Orthorhombic TiNb2TaSi4 from first principles

The starting structure is that of TiSi (Pmm2), with 1/2 of the Ti replaced by Nb and 1/4 of the Ti replaced by Ta in one ordered arrangement.

Method
Structure relaxed by PBEsol in the program VASP.

Computing times, on virtual CPUs of a shared server
Method | k-points | One run
PBEsol (VASP) | 11×5×8 | 3.9 min on 1 CPU
One run is the wall time to compute the 8-atom cell from scratch, at fixed geometry with those k-points, plus any analysis of its bands, orbitals and charges, which differs between methods.

The density of states is a broadened average over interpolated bands, and can be 20% or more from the value at the Fermi level itself.

Properties
Formation energy (eV/atom): PBEsol gives −0.445
Volume per atom (Å³): PBEsol gives 15.31
Density of states at E_F (states/eV per atom): PBEsol gives 0.45

It has no band gap in PBEsol. The machine-learned potential SevenNet-l3i5 has no result, as it relaxes the parent to another structure.

Structure
The crystal is orthorhombic (Pmm2). Its primitive cell in extended XYZ format, in Å:
8
Lattice="3.351 0 0 0 0 -7.7953 0 4.6883 0" pbc="T T T"
Si 0 2.763 -5.813
Si 0 2.763 -1.982
Si 1.676 0.506 -1.964
Si 1.676 0.506 -5.831
Ti 1.676 2.372 -3.898
Nb 0 0.019 -3.898
Nb 1.676 2.355 0
Ta 0 4.684 0